Relaxed structures: In3Ga4AsSb6

One point defect at a time was put into In3Ga4AsSb6: Ga-on-In antisite (site 3 of 3); Sb vacancy (site 2 of 6). The perfect cell has 28 atoms. Its lattice was held, and the atoms relaxed.

In3Ga4AsSb6 (P1), relaxed in r2SCAN (our DFT code):
28
Lattice="-7.316 2.2088 -0.0047 0 8.8352 0 1.3217 -4.4176 -13.2137" pbc="T T T"
Sb -1.389 0 -12.925
Sb -1.389 4.417 -12.925
In -2.026 -2.208 -11.335
In -2.026 2.209 -11.335
Sb -4.754 2.208 -10.706
Sb -4.754 6.626 -10.706
Ga -5.347 0 -9.332
Ga -5.347 4.418 -9.332
Sb -0.625 -2.209 -8.894
Sb -0.625 2.209 -8.894
In -1.332 0.001 -7.329
In -1.332 4.418 -7.329
Sb -4.158 0 -6.956
Sb -4.158 4.417 -6.956
Ga -4.845 2.209 -5.605
Ga -4.845 6.627 -5.605
As 0.038 -0.001 -5.05
As 0.038 4.417 -5.05
Ga -0.591 2.209 -3.893
Ga -0.591 6.627 -3.893
Sb -3.252 2.209 -3.436
Sb -3.252 6.626 -3.436
Ga -3.902 4.418 -2.071
Ga -3.902 8.836 -2.071
Sb -6.517 4.417 -1.628
Sb -6.517 8.835 -1.628
In -7.248 2.209 -0.067
In -7.248 6.626 -0.067

In3Ga4AsSb6 (P1), relaxed in PBEsol (our DFT code):
28
Lattice="-7.2881 2.1995 -0.0066 0 8.7978 0 1.3131 -4.3989 -13.1559" pbc="T T T"
Sb -1.385 0 -12.869
Sb -1.385 4.399 -12.869
In -2.021 -2.199 -11.283
In -2.021 2.2 -11.283
Sb -4.738 2.199 -10.664
Sb -4.738 6.598 -10.664
Ga -5.325 0 -9.292
Ga -5.325 4.399 -9.292
Sb -0.624 -2.199 -8.856
Sb -0.624 2.2 -8.856
In -1.331 0.001 -7.293
In -1.331 4.4 -7.293
Sb -4.14 0 -6.925
Sb -4.14 4.399 -6.925
Ga -4.829 2.2 -5.58
Ga -4.829 6.599 -5.58
As 0.033 -0.001 -5.026
As 0.033 4.398 -5.026
Ga -0.593 2.2 -3.882
Ga -0.593 6.599 -3.882
Sb -3.241 2.2 -3.425
Sb -3.241 6.598 -3.425
Ga -3.889 4.4 -2.064
Ga -3.889 8.799 -2.064
Sb -6.495 4.398 -1.625
Sb -6.495 8.797 -1.625
In -7.219 2.199 -0.068
In -7.219 6.598 -0.068

In3Ga4AsSb6 (P1), relaxed in N12 (VASP):
28
Lattice="-7.297 2.2015 -0.0048 0 8.8059 0 1.318 -4.4029 -13.1717" pbc="T T T"
Sb -1.382 -0.002 -12.879
Sb -1.382 4.401 -12.879
In -2.022 -2.203 -11.295
In -2.022 2.2 -11.295
Sb -4.74 2.199 -10.678
Sb -4.74 6.602 -10.678
Ga -5.333 -0.002 -9.304
Ga -5.333 4.4 -9.304
Sb -0.623 -2.203 -8.866
Sb -0.623 2.2 -8.866
In -1.328 0 -7.304
In -1.328 4.403 -7.304
Sb -4.142 0.002 -6.935
Sb -4.142 4.405 -6.935
Ga -4.832 2.205 -5.586
Ga -4.832 6.608 -5.586
As 0.036 0.001 -5.039
As 0.036 4.404 -5.039
Ga -0.592 2.205 -3.887
Ga -0.592 6.608 -3.887
Sb -3.246 2.204 -3.424
Sb -3.246 6.607 -3.424
Ga -3.895 4.406 -2.058
Ga -3.895 8.809 -2.058
Sb -6.504 4.401 -1.623
Sb -6.504 8.804 -1.623
In -7.23 2.2 -0.068
In -7.23 6.602 -0.068

A neutral Ga-on-In antisite (site 3 of 3) in In3Ga4AsSb6 (P1), 28-atom cell, relaxed in r2SCAN (our DFT code):
28
Lattice="-7.316 2.2088 -0.0047 0 8.8352 0 1.3217 -4.4176 -13.2137" pbc="T T T"
Sb -1.428 -0.09 -12.844
Sb -1.408 4.505 -12.833
Ga -2.027 -2.21 -11.345
In -2.014 2.208 -11.33
Sb -4.741 2.209 -10.706
Sb -4.618 6.627 -10.741
Ga -5.342 -0.021 -9.365
Ga -5.302 4.439 -9.343
Sb -0.659 -2.223 -9.038
Sb -0.588 2.224 -8.903
In -1.323 -0.025 -7.395
In -1.329 4.445 -7.364
Sb -4.16 -0.008 -6.972
Sb -4.148 4.424 -6.944
Ga -4.847 2.202 -5.609
Ga -4.837 6.634 -5.575
As 0.024 -0.015 -5.086
As 0.029 4.431 -5.068
Ga -0.607 2.205 -3.922
Ga -0.6 6.631 -3.89
Sb -3.268 2.201 -3.427
Sb -3.258 6.632 -3.376
Ga -3.906 4.398 -2.029
Ga -3.916 8.855 -2.005
Sb -6.533 4.417 -1.645
Sb -6.552 8.836 -1.603
In -7.281 6.607 -0.052
In -7.257 2.23 -0.044

A neutral Ga-on-In antisite (site 3 of 3) in In3Ga4AsSb6 (P1), 28-atom cell, relaxed in PBEsol (our DFT code):
28
Lattice="-7.2881 2.1995 -0.0066 0 8.7978 0 1.3131 -4.3989 -13.1559" pbc="T T T"
Sb -1.423 -0.09 -12.789
Sb -1.403 4.487 -12.778
Ga -2.021 -2.2 -11.292
In -2.009 2.199 -11.281
Sb -4.727 2.199 -10.662
Sb -4.604 6.599 -10.698
Ga -5.322 -0.022 -9.324
Ga -5.283 4.422 -9.305
Sb -0.659 -2.215 -8.997
Sb -0.59 2.215 -8.865
In -1.321 -0.025 -7.361
In -1.327 4.427 -7.328
Sb -4.141 -0.008 -6.941
Sb -4.132 4.406 -6.914
Ga -4.831 2.192 -5.587
Ga -4.821 6.606 -5.551
As 0.019 -0.015 -5.063
As 0.025 4.412 -5.044
Ga -0.609 2.196 -3.91
Ga -0.602 6.603 -3.876
Sb -3.257 2.192 -3.416
Sb -3.247 6.605 -3.364
Ga -3.891 4.38 -2.022
Ga -3.901 8.817 -1.998
Sb -6.509 4.398 -1.642
Sb -6.528 8.798 -1.598
In -7.252 6.578 -0.053
In -7.228 2.22 -0.045

A neutral Ga-on-In antisite (site 3 of 3) in In3Ga4AsSb6 (P1), 28-atom cell, relaxed in N12 (VASP):
28
Lattice="-7.297 2.2015 -0.0048 0 8.8059 0 1.318 -4.4029 -13.1717" pbc="T T T"
Sb -1.421 -0.089 -12.799
Sb -1.4 4.489 -12.79
Ga -2.024 -2.203 -11.305
In -2.01 2.201 -11.292
Sb -4.728 2.2 -10.677
Sb -4.609 6.605 -10.711
Ga -5.331 -0.021 -9.336
Ga -5.287 4.424 -9.315
Sb -0.659 -2.215 -9.004
Sb -0.587 2.215 -8.876
In -1.318 -0.024 -7.368
In -1.323 4.428 -7.34
Sb -4.144 -0.007 -6.951
Sb -4.132 4.409 -6.924
Ga -4.833 2.195 -5.591
Ga -4.826 6.612 -5.56
As 0.023 -0.013 -5.073
As 0.028 4.417 -5.056
Ga -0.606 2.2 -3.914
Ga -0.6 6.611 -3.88
Sb -3.261 2.195 -3.414
Sb -3.252 6.61 -3.368
Ga -3.898 4.386 -2.018
Ga -3.906 8.824 -1.997
Sb -6.519 4.403 -1.638
Sb -6.536 8.805 -1.597
In -7.265 6.585 -0.052
In -7.239 2.221 -0.046

A neutral Sb vacancy (site 2 of 6) in In3Ga4AsSb6 (P1), 28-atom cell, relaxed in r2SCAN (our DFT code):
27
Lattice="-7.316 2.2088 -0.0047 0 8.8352 0 1.3217 -4.4176 -13.2137" pbc="T T T"
In -5.85 -2.221 -13.211
Sb -1.407 -0.1 -12.808
Sb -1.323 4.652 -12.698
In -2.02 2.26 -11.436
Sb -4.771 2.205 -10.742
Sb -4.434 6.649 -10.715
In -1.321 -2.048 -10.58
Ga -5.726 -0.076 -9.6
Ga -5.301 4.48 -9.434
Sb -0.604 2.191 -8.975
In -1.485 -0.264 -7.675
Sb -4.401 -0.02 -7.164
In -1.426 4.206 -7.209
Sb -4.233 4.438 -6.962
Ga -4.903 2.155 -5.657
Ga -4.829 6.686 -5.578
As -0.073 -0.047 -5.261
As 0.041 4.436 -5.029
Ga -0.636 2.151 -3.962
Ga -0.602 6.681 -3.916
Sb -3.295 2.207 -3.462
Sb -3.245 6.665 -3.335
Ga -3.927 4.392 -2.02
Ga -3.836 8.915 -1.925
Sb -6.558 4.409 -1.652
Sb -6.492 8.875 -1.653
In -7.291 6.681 -0.115

A neutral Sb vacancy (site 2 of 6) in In3Ga4AsSb6 (P1), 28-atom cell, relaxed in PBEsol (our DFT code):
27
Lattice="-7.2881 2.1995 -0.0066 0 8.7978 0 1.3131 -4.3989 -13.1559" pbc="T T T"
In -5.857 -2.204 -13.155
Sb -1.424 -0.148 -12.728
Sb -1.346 4.674 -12.605
In -2.012 2.241 -11.405
Sb -4.757 2.168 -10.688
Sb -4.384 6.612 -10.696
In -1.29 -2.033 -10.432
Ga -5.709 -0.116 -9.554
Ga -5.276 4.459 -9.413
Sb -0.6 2.189 -8.951
In -1.483 -0.25 -7.652
In -1.401 4.254 -7.229
Sb -4.377 -0.028 -7.141
Sb -4.206 4.427 -6.943
Ga -4.876 2.149 -5.648
Ga -4.802 6.656 -5.544
As -0.075 -0.049 -5.258
As 0.04 4.422 -5.019
Ga -0.642 2.145 -3.972
Ga -0.601 6.65 -3.906
Sb -3.29 2.196 -3.453
Sb -3.233 6.637 -3.302
Ga -3.919 4.365 -2.004
Ga -3.824 8.884 -1.898
Sb -6.548 4.394 -1.657
Sb -6.48 8.837 -1.64
In 0.008 4.446 -0.099

A neutral Sb vacancy (site 2 of 6) in In3Ga4AsSb6 (P1), 28-atom cell, relaxed in N12 (VASP):
27
Lattice="-7.297 2.2015 -0.0048 0 8.8059 0 1.318 -4.4029 -13.1717" pbc="T T T"
Sb -1.429 -0.147 -12.77
Sb -1.346 4.608 -12.688
In -2.01 2.219 -11.414
Sb -4.76 2.205 -10.711
Sb -4.442 6.618 -10.698
In -1.346 -2.113 -10.574
Ga -5.66 -0.064 -9.541
Ga -5.295 4.464 -9.402
Sb -0.607 2.194 -8.955
In -1.435 -0.216 -7.572
In -1.409 4.243 -7.217
Sb -4.359 -0.021 -7.124
Sb -4.211 4.426 -6.95
Ga -4.87 2.156 -5.638
Ga -4.824 6.653 -5.567
As -0.041 -0.03 -5.2
As 0.036 4.425 -5.022
Ga -0.63 2.155 -3.939
Ga -0.602 6.655 -3.901
Sb -3.284 2.203 -3.447
Sb -3.244 6.643 -3.343
Ga -3.917 4.385 -2.023
Ga -3.847 8.874 -1.941
Sb -6.536 4.417 -1.634
Sb -6.492 8.845 -1.636
In -0.002 4.459 -0.096
In -7.177 2.207 -0.018
